Relaxed structures: Ca4LaSe5

The outermost plane of Ca on both faces of a (001) film of Ca4LaSe5 was replaced by Mg, Zn or Sr. The film has 10 atoms in its cell. They relaxed, at the in-plane lattice that an earlier step gave it.

A (001) film of Ca4LaSe5, about 15 Å thick ({100} on the underlying cubic axes), relaxed in PBEsol (our DFT code):
10
Lattice="4.1748 0 0 0 4.1748 0 0 0 24.8666" pbc="T T F"
Se 0 0 6.463
Ca 2.087 2.087 6.584
Ca 0 0 9.414
Se 2.087 2.087 9.434
Se 0 0 12.433
La 2.087 2.087 12.433
Se 2.087 2.087 15.432
Ca 0 0 15.452
Ca 2.087 2.087 18.283
Se 0 0 18.404

A (001) film of Ca4LaSe5, about 15 Å thick ({100} on the underlying cubic axes), relaxed in SG4 (VASP):
10
Lattice="4.1748 0 0 0 4.1748 0 0 0 24.8666" pbc="T T F"
Se 0 0 6.455
Ca 2.087 2.087 6.586
Ca 0 0 9.416
Se 2.087 2.087 9.439
Se 0 0 12.433
La 2.087 2.087 12.433
Se 2.087 2.087 15.427
Ca 0 0 15.451
Ca 2.087 2.087 18.28
Se 0 0 18.412

A (001) film of Ca4LaSe5, about 15 Å thick ({100} on the underlying cubic axes), relaxed in r2SCAN (our DFT code):
10
Lattice="4.1748 0 0 0 4.1748 0 0 0 24.8666" pbc="T T F"
Se 0 0 6.363
Ca 2.087 2.087 6.487
Ca 0 0 9.357
Se 2.087 2.087 9.38
Se 0 0 12.433
La 2.087 2.087 12.433
Ca 0 0 15.509
Se 2.087 2.087 15.486
Ca 2.087 2.087 18.379
Se 0 0 18.503

A (001) film of Ca4LaSe5, about 15 Å thick ({100} on the underlying cubic axes), with Mg for the outermost Ca, relaxed in PBEsol (our DFT code):
10
Lattice="4.1748 0 0 0 4.1748 0 0 0 24.9409" pbc="T T F"
Se 0 0 6.567
Mg 2.087 2.087 6.822
Ca 0 0 9.441
Se 2.087 2.087 9.462
Se 0 0 12.47
La 2.087 2.087 12.47
Ca 0 0 15.5
Se 2.087 2.087 15.479
Mg 2.087 2.087 18.119
Se 0 0 18.374

A (001) film of Ca4LaSe5, about 15 Å thick ({100} on the underlying cubic axes), with Mg for the outermost Ca, relaxed in SG4 (VASP):
10
Lattice="4.1748 0 0 0 4.1748 0 0 0 24.9409" pbc="T T F"
Se 0 0 6.563
Mg 2.087 2.087 6.837
Ca 0 0 9.443
Se 2.087 2.087 9.469
Se 0 0 12.47
La 2.087 2.087 12.47
Ca 0 0 15.498
Se 2.087 2.087 15.472
Mg 2.087 2.087 18.104
Se 0 0 18.378

A (001) film of Ca4LaSe5, about 15 Å thick ({100} on the underlying cubic axes), with Mg for the outermost Ca, relaxed in r2SCAN (our DFT code):
10
Lattice="4.1748 0 0 0 4.1748 0 0 0 24.9409" pbc="T T F"
Se 0 0 6.492
Mg 2.087 2.087 6.758
Ca 0 0 9.394
Se 2.087 2.087 9.402
Se 0 0 12.47
La 2.087 2.087 12.47
Ca 0 0 15.547
Se 2.087 2.087 15.539
Mg 2.087 2.087 18.183
Se 0 0 18.449

A (001) film of Ca4LaSe5, about 15 Å thick ({100} on the underlying cubic axes), with Zn for the outermost Ca, relaxed in PBEsol (our DFT code):
10
Lattice="4.1748 0 0 0 4.1748 0 0 0 24.9409" pbc="T T F"
Se 0 0 6.505
Zn 2.087 2.087 6.789
Ca 0 0 9.276
Se 2.087 2.087 9.519
Se 0 0 12.47
La 2.087 2.087 12.47
Se 2.087 2.087 15.422
Ca 0 0 15.664
Zn 2.087 2.087 18.152
Se 0 0 18.436

A (001) film of Ca4LaSe5, about 15 Å thick ({100} on the underlying cubic axes), with Zn for the outermost Ca, relaxed in SG4 (VASP):
10
Lattice="4.1748 0 0 0 4.1748 0 0 0 24.9409" pbc="T T F"
Se 0 0 6.512
Zn 2.087 2.087 6.81
Ca 0 0 9.288
Se 2.087 2.087 9.525
Se 0 0 12.47
La 2.087 2.087 12.47
Se 2.087 2.087 15.416
Ca 0 0 15.653
Zn 2.087 2.087 18.13
Se 0 0 18.429

A (001) film of Ca4LaSe5, about 15 Å thick ({100} on the underlying cubic axes), with Zn for the outermost Ca, relaxed in r2SCAN (our DFT code):
10
Lattice="4.1748 0 0 0 4.1748 0 0 0 24.9409" pbc="T T F"
Se 0 0 6.393
Zn 2.087 2.087 6.645
Ca 0 0 9.189
Se 2.087 2.087 9.47
Se 0 0 12.47
La 2.087 2.087 12.47
Se 2.087 2.087 15.471
Ca 0 0 15.752
Zn 2.087 2.087 18.296
Se 0 0 18.547

A (001) film of Ca4LaSe5, about 15 Å thick ({100} on the underlying cubic axes), with Sr for the outermost Ca, relaxed in PBEsol (our DFT code):
10
Lattice="4.1748 0 0 0 4.1748 0 0 0 24.9409" pbc="T T F"
Se 0 0 6.441
Sr 2.087 2.087 6.481
Ca 0 0 9.448
Se 2.087 2.087 9.475
Se 0 0 12.47
La 2.087 2.087 12.47
Ca 0 0 15.492
Se 2.087 2.087 15.466
Se 0 0 18.5
Sr 2.087 2.087 18.46

A (001) film of Ca4LaSe5, about 15 Å thick ({100} on the underlying cubic axes), with Sr for the outermost Ca, relaxed in SG4 (VASP):
10
Lattice="4.1748 0 0 0 4.1748 0 0 0 24.9409" pbc="T T F"
Se 0 0 6.432
Sr 2.087 2.087 6.482
Ca 0 0 9.449
Se 2.087 2.087 9.479
Se 0 0 12.47
La 2.087 2.087 12.47
Ca 0 0 15.492
Se 2.087 2.087 15.462
Se 0 0 18.509
Sr 2.087 2.087 18.459

A (001) film of Ca4LaSe5, about 15 Å thick ({100} on the underlying cubic axes), with Sr for the outermost Ca, relaxed in r2SCAN (our DFT code):
10
Lattice="4.1748 0 0 0 4.1748 0 0 0 24.9409" pbc="T T F"
Se 0 0 6.332
Sr 2.087 2.087 6.377
Ca 0 0 9.392
Se 2.087 2.087 9.421
Se 0 0 12.47
La 2.087 2.087 12.47
Ca 0 0 15.549
Se 2.087 2.087 15.52
Se 0 0 18.608
Sr 2.087 2.087 18.564
